Relaxed structures: BiFeO3

In BiFeO3, every Fe atom was replaced by Al or Ru. Each began in the structure of BiFeO3, and the atoms and the lattice relaxed within its symmetry.

BiAlO3 (P4mm), relaxed in rev-vdW-DF2 (VASP):
{"group": "P4mm", "cell": {"a": 3.643, "c": 4.486}, "sites": [["Al", "1a", 0, 0, 0.4618], ["Bi", "1b", 0.5, 0.5, 0.0202], ["O", "1a", 0, 0, 0.86], ["O", "2c", 0, 0.5, 0.35]]}

BiAlO3 (P4mm), held on the lattice of BiFeO3, relaxed in rev-vdW-DF2 (VASP):
{"group": "P4mm", "cell": {"a": 3.715, "c": 4.749}, "sites": [["Al", "1a", 0, 0, 0.4685], ["Bi", "1b", 0.5, 0.5, 0.0387], ["O", "1a", 0, 0, 0.8446], ["O", "2c", 0, 0.5, 0.3451]]}
